Relaxed structures: ZrTiCoSi2

In ZrTiCoSi2, every Zr atom was replaced by V, Nb or Hf. Each began in the structure of ZrTiCoSi2, and the atoms and the lattice relaxed within its symmetry.

VTiCoSi2 (I-4m2), held on the lattice of ZrTiCoSi2, spin-polarized, relaxed in PBE (VASP):
{"group": "I-4m2", "cell": {"a": 3.802, "c": 10.685}, "sites": [["Co", "2d", 0, 0.5, 0.75], ["Si", "4e", 0, 0, 0.3936], ["Ti", "2c", 0, 0.5, 0.25], ["V", "2a", 0, 0, 0]]}
